Relaxed structures: InGaSe3

In InGaSe3, a fraction x of the Ga atoms was replaced by Al. Every composition used one cell of 10 atoms with 2 of these sites, and the atoms and the lattice relaxed.

InGaSe3 (Cc), relaxed in r2SCAN (VASP):
{"group": "Cc", "cell": {"a": 6.983, "b": 12.065, "c": 7.003, "beta": 111.12}, "sites": [["Ga", "4a", 0.4707, 0.2477, 0.9988], ["In", "4a", 0.4998, 0.4102, 0.4985], ["Se", "4a", 0.3279, 0.4144, 0.0967], ["Se", "4a", 0.3495, 0.2337, 0.6214], ["Se", "4a", 0.3872, 0.0884, 0.1439]]}

InGaSe3 (Cc), relaxed in PBEsol (VASP):
{"group": "Cc", "cell": {"a": 6.878, "b": 11.9, "c": 6.924, "beta": 110.99}, "sites": [["Ga", "4a", 0.4724, 0.2477, 0.9993], ["In", "4a", 0.4992, 0.4101, 0.4977], ["Se", "4a", 0.3168, 0.4145, 0.093], ["Se", "4a", 0.3543, 0.228, 0.6193], ["Se", "4a", 0.3923, 0.0855, 0.15]]}

In2AlGaSe6 (P1), relaxed in r2SCAN (VASP):
10
Lattice="3.4846 -6.0269 -0.0317 3.5014 6.0366 0.0078 -2.5166 0.0179 6.5392" pbc="T T T"
Ga 3.278 2.995 0.001
Se 5.524 -1.016 0.598
Se 2.118 -2.83 0.79
Se 2.334 1.081 0.965
Al 2.042 -2.979 3.235
In 2.251 4.956 3.253
Se 4.32 1.066 3.886
Se 0.868 2.848 4.073
Se 1.095 -1.069 4.161
In 0.973 -4.928 6.503

InAlSe3 (Cc), relaxed in r2SCAN (VASP):
{"group": "Cc", "cell": {"a": 6.99, "b": 12.06, "c": 7.01, "beta": 111.33}, "sites": [["Al", "4a", 0.4705, 0.2482, 0.9992], ["In", "4a", 0.0006, 0.0901, 0.997], ["Se", "4a", 0.3305, 0.4138, 0.0951], ["Se", "4a", 0.3464, 0.2363, 0.6249], ["Se", "4a", 0.3871, 0.0907, 0.1431]]}

InAlSe3 (Cc), relaxed in PBEsol (VASP):
{"group": "Cc", "cell": {"a": 6.894, "b": 11.906, "c": 6.941, "beta": 111.26}, "sites": [["Al", "4a", 0.4716, 0.2482, 0.9997], ["In", "4a", 0.0003, 0.0903, 0.9962], ["Se", "4a", 0.3195, 0.4144, 0.0918], ["Se", "4a", 0.3515, 0.2305, 0.6224], ["Se", "4a", 0.3923, 0.0874, 0.1492]]}
